Rb3K3Cd6AsP5 (P31m)

Rb3K3Cd6AsP5 was built from RbKCd2P2 (P-3m1) by replacing 16.7% of the P by As in an ordered pattern.

Method
Structure relaxed by HSE06 in the program VASP. Relaxed separately: r2SCAN (VASP) and the machine-learned potential PET-OMat-S.

Computing times, on virtual CPUs of a shared Intel Xeon server
Method | k-points | One run
HSE06 (VASP) | 2×2×2 | 3.8 min on 12 CPUs
r2SCAN (VASP) | 3×3×2 | 4.3 min on 2 CPUs
LAK (VASP) | 3×3×2 | 15 min on 1 CPU
HLE17 (VASP) | 3×3×2 | 42 min on 1 CPU
CAM-B3LYP (VASP) | 2×2×1 | 3.9 min on 2 CPUs
PET-OMat-S | n/a | under 1 s on 1 CPU
One run is the wall time to compute the 18-atom cell from scratch, at fixed geometry with those k-points, plus any analysis of its bands, orbitals and charges, which differs between methods. Semilocal runs correct the energies, forces and stresses of HSE06 (VASP) for a coarse k-mesh, and a single run's time leaves them out.

The formation energy's elemental references include orthorhombic P. The HSE06 k-mesh is coarse, which can put its gap about 0.05 eV off.

Structure
The crystal is trigonal, P31m (No. 157), with a = 7.684 Å, c = 10.453 Å. Its sites are As 1a (0, 0, 0.2575); P 2b (1/3, 2/3, 0.2580), 3c (0, 0.6666, 0.7418); K 3c (0, 0.3326, 0.5011); Rb 3c (0, 0.3333, 0.9989); Cd 1a (0, 0, 0.7405), 2b (1/3, 2/3, 0.7404), 3c (0, 0.6588, 0.2599).

Properties
Property | HSE06 | r2SCAN | PET-OMat-S
Band gap (eV) | 0.88 | 0.58 | n/a
Formation energy (eV/atom) | −0.399 | −0.471 | −0.351
Volume per atom (Å³) | 29.69 | 29.24 | 30.50
Bulk modulus (GPa) | n/a | n/a | 27
Harmonic-mean electron mass (m_e) | n/a | 0.068 | n/a
Harmonic-mean hole mass (m_e) | n/a | 0.12 | n/a

In HSE06 the gap is direct in this ordered cell; the valence edge is mainly P p and As p; the conduction edge is mainly P s and Cd s. CAM-B3LYP typically makes a semiconductor's gap 2.5 eV too wide. The hybrid CAM-B3LYP in the program VASP disagrees on the band gap, giving 3.30 eV. Local-orbital PBEsol in the program SIESTA disagrees on the band gap, giving 0.18 eV.

Stability
At 0 K, PET-OMat-S finds no imaginary vibration in a supercell of 72 atoms.